Crystal record: Cu5AgAl9 (C2)

Cu5AgAl9 was built from Ag2Al3 (C2/m) by replacing 83.3% of the Ag by Cu in an ordered pattern.

Method
VASP relaxed the cell in r2SCAN, with PBE PAW potentials (Al, Cu, Ag), a 500 eV cutoff, Gaussian smearing of 0.1 eV. A copy was also relaxed with the machine-learned potential PET-OMAD-S.

Computing times, on virtual CPUs of a shared Intel Xeon server
Method | k-points | One run
r2SCAN (VASP) | 10×7×10 | 9.2 min on 16 CPUs
PET-OMAD-S | n/a | under 1 s on 1 CPU
One run is the wall time to compute the 15-atom cell from scratch, at fixed geometry with those k-points, plus any analysis of its bands, orbitals and charges, which differs between methods.

The density of states is a broadened average over interpolated bands, and can be 20% or more from the value at the Fermi level itself. The k-mesh alone changes the proportions of a cell here by 1.4%, so axial ratios and single lattice constants are uncertain by about that much.

Structure
The crystal is monoclinic (C2). Its primitive cell in fractional coordinates:
a, b, c = 4.723, 6.789, 7.064 Å; α, β, γ = 91.04°, 109.53°, 86.88°
Al 0.0032 0 0.0065
Al 0.3327 0.3338 0.0013
Al 0.6687 0.6662 0.0013
Al 0.392 0 0.784
Al 0.7208 0.3402 0.7814
Al 0.0606 0.6598 0.7814
Al 0.2789 0.6674 0.2236
Al 0.6053 0 0.2105
Al 0.9447 0.3326 0.2236
Cu 0.1958 0 0.3916
Cu 0.5293 0.342 0.3948
Cu 0.8655 0.658 0.3948
Cu 0.4613 0.6648 0.6042
Cu 0.1429 0.3352 0.6042
Ag 0.7984 0 0.5968

Stability
At 0 K, PET-OMAD-S finds no imaginary vibration in a supercell of 30 atoms. Its r2SCAN energy of mixing from Ag2Al3 and Cu2Al3 in the Immm structure is +13 meV/atom.

Properties
Method | Formation energy (eV/atom) | Volume per atom (Å³) | Bulk modulus (GPa) | Density of states within 0.4 eV of E_F (states/eV per atom)
r2SCAN | −0.073 | 14.21 | n/a | 0.29
PET-OMAD-S | −0.088 | 14.23 | 100 | n/a

It has no band gap in r2SCAN. The force field EAM disagrees on the volume per atom, giving 15.25 Å³.